Computed properties of NiAgTe (P4/nmm)

NiAgTe was derived from NiCuTe (P4/nmm) by replacing Cu by Ag.

r2SCAN: meta-GGA DFT (our DFT code), gave the structure
HSE06: hybrid DFT (our DFT code), relaxed for itself

Computing times, on virtual CPUs of a shared AMD EPYC server
Method | k-points | One run
r2SCAN (our DFT code) | 9×9×7 | 55 s on 1 CPU
r2SCAN+rVV10 (our DFT code) | 9×9×7 | 40 s on 1 CPU
HSE06 (our DFT code) | 7×7×6 | 38 s on 6 CPUs
HISS (our DFT code) | 7×7×6 | 55 s on 4 CPUs
PBEsol+DMFT (w2dynamics) | 10×10×6 | not given
One run is the wall time to compute the 6-atom cell from scratch, at fixed geometry with those k-points, plus any analysis of its bands, orbitals and charges, which differs between methods. DMFT's k-points and times are for primitive cells, which can have fewer atoms, and one run covers its bands and all the iterations of its loop.

The properties listed below are for a state with no moment on Ni. The plasma energy is the unscreened one, from the bands' slopes on the Fermi surface, which was sampled on a fine grid of its own, and not on the k-mesh. It is not the plasmon's energy, which is shifted by transitions between bands. Among metals that have been measured, Drude fits to optical data mostly come within 10% of such values for simple and noble metals. They are up to about 40% lower for transition metals and their compounds, and lower still for strongly correlated ones. The mean over directions is a root mean square. The resistivity is only the part that phonons cause in a perfect, ordered crystal, by the Boltzmann equation with harmonic phonons and no thermal expansion. In tests, half of 74 compounds measured 1.1 to 2 times r2SCAN's value, or 1.2 to 2.1 times PBEsol's, in part from their defects. A quarter measured more, carbides often several times as much, and a few about a third less than was computed. The mean over directions is the inverse of the mean conductivity, and is near a polycrystal's value. HSE06 tends to make a metal's bands too wide and its moments too large, so a GGA is often nearer to measurement.

The crystal is tetragonal (P4/nmm). Its primitive cell in extended XYZ format, in Å:
6
Lattice="4.2634 0 0 0 4.2634 0 0 0 6.1541" pbc="T T T"
Ni 0 0 0
Ni 2.132 2.132 0
Ag 2.132 0 1.749
Ag 0 2.132 4.406
Te 2.132 0 4.631
Te 0 2.132 1.523

Property | Method and value
Formation energy (eV/atom) | r2SCAN gives −0.020, HSE06 gives −0.108
Volume per atom (Å³) | r2SCAN gives 18.64, HSE06 gives 18.50
Resistivity from phonons at 300 K (mean over directions), in μΩ cm | r2SCAN gives 47.7
Drude plasma energy (mean over directions), in eV | r2SCAN gives 4.16

It has no band gap in r2SCAN. It has none in HSE06 or HISS either. PBEsol in our DFT code disagrees on the resistivity from phonons at 300 K (mean over directions), giving 33.3 μΩ cm. MS-PBEl in the program VASP has no result, as its relaxation didn't settle in 14 steps. Dynamical mean-field theory (PBEsol+DMFT in w2dynamics; U = 8.5 eV and J = 0.93 eV on Ni d; a static U of 2 eV on Te p) describes the paramagnet at 600 K. Such results depend on U and J, and some true Mott insulators stay metals. The paramagnet is a Fermi liquid. It has a mass enhancement of 1.5 and no large unscreened d moment.

At 0 K, r2SCAN finds no imaginary vibration in a supercell of 108 atoms.